Relaxed structures: Ag2CdPbS2Se2

Shear strain was applied to Ag2CdPbS2Se2 between [100] and [010]. The strain is the decrease of the right angle between them, in hundredths of a radian. Indices refer to the conventional cell of the ordered crystal (Fmm2). Only the atoms relaxed in the strained cells.

Ag2CdPbS2Se2 (Fmm2), relaxed in HSE12+SOC (our DFT code):
{"group": "Fmm2", "cell": {"a": 8.287, "b": 8.487, "c": 12.281}, "sites": [["Ag", "8b", 0.25, 0.25, 0.0002], ["Cd", "4a", 0, 0, 0.2304], ["Pb", "4a", 0, 0, 0.739], ["S", "8d", 0.2424, 0, 0.6148], ["Se", "8c", 0, 0.2495, 0.3625]]}

Ag2CdPbS2Se2 (Fmm2), relaxed in LDA (SIESTA):
{"group": "Fmm2", "cell": {"a": 8.204, "b": 8.461, "c": 11.756}, "sites": [["Ag", "8b", 0.25, 0.25, 0.0028], ["Cd", "4a", 0, 0, 0.2291], ["Pb", "4a", 0, 0, 0.7392], ["S", "8d", 0.2474, 0, 0.105], ["Se", "8c", 0, 0.2387, 0.3703]]}

Ag2CdPbS2Se2 (Fmm2), +1.2% shear strain between [100] and [010], relaxed in r2SCAN (our DFT code):
{"group": "C2", "cell": {"a": 8.319, "b": 12.171, "c": 5.924, "beta": 133.91}, "sites": [["Ag", "2b", 0, 0.4998, 0.5], ["Ag", "2b", 0, 0.9981, 0.5], ["Cd", "2a", 0, 0.7699, 0], ["Pb", "2a", 0, 0.261, 0], ["S", "4c", 0.2453, 0.3891, 0.999], ["Se", "4c", 0.2467, 0.6343, 0.492]]}

Ag2CdPbS2Se2 (Fmm2), +1.2% shear strain between [100] and [010], relaxed in PBEsol (our DFT code):
{"group": "C2", "cell": {"a": 8.27, "b": 11.927, "c": 5.888, "beta": 133.92}, "sites": [["Ag", "2b", 0, 0.4993, 0.5], ["Ag", "2b", 0, 0.9978, 0.5], ["Cd", "2a", 0, 0.7699, 0], ["Pb", "2a", 0, 0.2614, 0], ["S", "4c", 0.2486, 0.3926, 0.9991], ["Se", "4c", 0.2438, 0.631, 0.4863]]}

Ag2CdPbS2Se2 (Fmm2), +1.2% shear strain between [100] and [010], relaxed in HSE06 (our DFT code):
{"group": "C2", "cell": {"a": 8.322, "b": 12.271, "c": 5.918, "beta": 133.99}, "sites": [["Ag", "2b", 0, 0.5004, 0.5], ["Ag", "2b", 0, 0.9993, 0.5], ["Cd", "2a", 0, 0.7695, 0], ["Pb", "2a", 0, 0.2611, 0], ["S", "4c", 0.243, 0.3861, 0.9993], ["Se", "4c", 0.249, 0.6365, 0.4971]]}

Ag2CdPbS2Se2 (Fmm2), +1.2% shear strain between [100] and [010], relaxed in HSE12+SOC (our DFT code):
{"group": "C2", "cell": {"a": 8.289, "b": 12.28, "c": 5.896, "beta": 133.97}, "sites": [["Ag", "2b", 0, 0.5004, 0.5], ["Ag", "2b", 0, 0.9993, 0.5], ["Cd", "2a", 0, 0.7697, 0], ["Pb", "2a", 0, 0.2609, 0], ["S", "4c", 0.2419, 0.3851, 0.9993], ["Se", "4c", 0.2499, 0.6374, 0.4988]]}

Ag2CdPbS2Se2 (Fmm2), +1.2% shear strain between [100] and [010], relaxed in LDA (SIESTA):
{"group": "C2", "cell": {"a": 8.202, "b": 11.761, "c": 5.856, "beta": 133.76}, "sites": [["Ag", "2b", 0, 0.4984, 0.5], ["Ag", "2b", 0, 0.9961, 0.5], ["Cd", "2a", 0, 0.7709, 0], ["Pb", "2a", 0, 0.2607, 0], ["S", "4c", 0.2482, 0.895, 0.0014], ["Se", "4c", 0.2396, 0.6297, 0.4772]]}

Ag2CdPbS2Se2 (Fmm2), +2.4% shear strain between [100] and [010], relaxed in r2SCAN (our DFT code):
{"group": "C2", "cell": {"a": 8.319, "b": 12.171, "c": 5.888, "beta": 133.56}, "sites": [["Ag", "2b", 0, 0.5006, 0.5], ["Ag", "2b", 0, 0.9972, 0.5], ["Cd", "2a", 0, 0.7699, 0], ["Pb", "2a", 0, 0.261, 0], ["S", "4c", 0.2448, 0.3891, 0.998], ["Se", "4c", 0.2474, 0.6343, 0.4919]]}

Ag2CdPbS2Se2 (Fmm2), +2.4% shear strain between [100] and [010], relaxed in PBEsol (our DFT code):
{"group": "C2", "cell": {"a": 8.27, "b": 11.927, "c": 5.852, "beta": 133.56}, "sites": [["Ag", "2b", 0, 0.5001, 0.5], ["Ag", "2b", 0, 0.9971, 0.5], ["Cd", "2a", 0, 0.7699, 0], ["Pb", "2a", 0, 0.2614, 0], ["S", "4c", 0.2482, 0.3926, 0.9982], ["Se", "4c", 0.2444, 0.631, 0.4863]]}

Ag2CdPbS2Se2 (Fmm2), +2.4% shear strain between [100] and [010], relaxed in HSE06 (our DFT code):
{"group": "C2", "cell": {"a": 8.322, "b": 12.271, "c": 5.882, "beta": 133.64}, "sites": [["Ag", "2b", 0, 0.501, 0.5], ["Ag", "2b", 0, 0.9987, 0.5], ["Cd", "2a", 0, 0.7695, 0], ["Pb", "2a", 0, 0.2611, 0], ["S", "4c", 0.2426, 0.3861, 0.9986], ["Se", "4c", 0.2495, 0.6365, 0.4971]]}

Ag2CdPbS2Se2 (Fmm2), +2.4% shear strain between [100] and [010], relaxed in HSE12+SOC (our DFT code):
{"group": "C2", "cell": {"a": 8.289, "b": 12.28, "c": 5.86, "beta": 133.62}, "sites": [["Ag", "2b", 0, 0.501, 0.5], ["Ag", "2b", 0, 0.9987, 0.5], ["Cd", "2a", 0, 0.7697, 0], ["Pb", "2a", 0, 0.2609, 0], ["S", "4c", 0.2416, 0.3852, 0.9986], ["Se", "4c", 0.2496, 0.1374, 0.5013]]}

Ag2CdPbS2Se2 (Fmm2), +2.4% shear strain between [100] and [010], relaxed in LDA (SIESTA):
{"group": "C2", "cell": {"a": 8.202, "b": 11.761, "c": 5.821, "beta": 133.4}, "sites": [["Ag", "2b", 0, 0.4993, 0.5], ["Ag", "2b", 0, 0.9952, 0.5], ["Cd", "2a", 0, 0.771, 0], ["Pb", "2a", 0, 0.2607, 0], ["S", "4c", 0.2487, 0.895, 0.0025], ["Se", "4c", 0.2404, 0.6297, 0.477]]}

Ag2CdPbS2Se2 (Fmm2), +3.6% shear strain between [100] and [010], relaxed in r2SCAN (our DFT code):
{"group": "C2", "cell": {"a": 8.32, "b": 12.171, "c": 5.852, "beta": 133.2}, "sites": [["Ag", "2b", 0, 0.5015, 0.5], ["Ag", "2b", 0, 0.9963, 0.5], ["Cd", "2a", 0, 0.7699, 0], ["Pb", "2a", 0, 0.2609, 0], ["S", "4c", 0.2443, 0.3892, 0.997], ["Se", "4c", 0.248, 0.6343, 0.4918]]}

Ag2CdPbS2Se2 (Fmm2), +3.6% shear strain between [100] and [010], relaxed in PBEsol (our DFT code):
{"group": "C2", "cell": {"a": 8.271, "b": 11.927, "c": 5.817, "beta": 133.21}, "sites": [["Ag", "2b", 0, 0.5009, 0.5], ["Ag", "2b", 0, 0.9963, 0.5], ["Cd", "2a", 0, 0.7699, 0], ["Pb", "2a", 0, 0.2614, 0], ["S", "4c", 0.2477, 0.3926, 0.9973], ["Se", "4c", 0.2451, 0.631, 0.4862]]}

Ag2CdPbS2Se2 (Fmm2), +3.6% shear strain between [100] and [010], relaxed in HSE06 (our DFT code):
{"group": "C2", "cell": {"a": 8.323, "b": 12.271, "c": 5.846, "beta": 133.29}, "sites": [["Ag", "2b", 0, 0.5016, 0.5], ["Ag", "2b", 0, 0.9981, 0.5], ["Cd", "2a", 0, 0.7695, 0], ["Pb", "2a", 0, 0.2611, 0], ["S", "4c", 0.2423, 0.3861, 0.9979], ["Se", "4c", 0.25, 0.1365, 0.503]]}

Ag2CdPbS2Se2 (Fmm2), +3.6% shear strain between [100] and [010], relaxed in HSE12+SOC (our DFT code):
{"group": "C2", "cell": {"a": 8.29, "b": 12.28, "c": 5.824, "beta": 133.27}, "sites": [["Ag", "2b", 0, 0.5016, 0.5], ["Ag", "2b", 0, 0.9981, 0.5], ["Cd", "2a", 0, 0.7697, 0], ["Pb", "2a", 0, 0.2609, 0], ["S", "4c", 0.2412, 0.3852, 0.9979], ["Se", "4c", 0.2492, 0.1374, 0.5013]]}

Ag2CdPbS2Se2 (Fmm2), +3.6% shear strain between [100] and [010], relaxed in LDA (SIESTA):
{"group": "C2", "cell": {"a": 8.203, "b": 11.761, "c": 5.785, "beta": 133.05}, "sites": [["Ag", "2b", 0, 0.5002, 0.5], ["Ag", "2b", 0, 0.9942, 0.5], ["Cd", "2a", 0, 0.771, 0], ["Pb", "2a", 0, 0.2607, 0], ["S", "4c", 0.2493, 0.895, 0.0037], ["Se", "4c", 0.2412, 0.6297, 0.4769]]}
